Relaxed structures: Nb6AlAs

In Nb6AlAs, one As atom in 4 was replaced by P or Ge. All runs used one cell of 32 atoms, in which the atoms and the lattice relaxed.

P substituting for As in Nb6AlAs (Pm-3), 1 in 4, relaxed in PBEsol (Quantum ESPRESSO):
{"group": "Im-3", "cell": {"a": 10.202}, "sites": [["Al", "8c", 0.25, 0.25, 0.25], ["As", "6b", 0, 0, 0.5], ["Nb", "24g", 0, 0.2464, 0.1238], ["Nb", "24g", 0, 0.2502, 0.3759], ["P", "2a", 0, 0, 0]]}

Ge substituting for As in Nb6AlAs (Pm-3), 1 in 4, relaxed in PBEsol (Quantum ESPRESSO):
{"group": "Im-3", "cell": {"a": 10.227}, "sites": [["Al", "8c", 0.25, 0.25, 0.25], ["As", "6b", 0, 0, 0.5], ["Ge", "2a", 0, 0, 0], ["Nb", "24g", 0, 0.2492, 0.3756], ["Nb", "24g", 0, 0.2504, 0.1241]]}
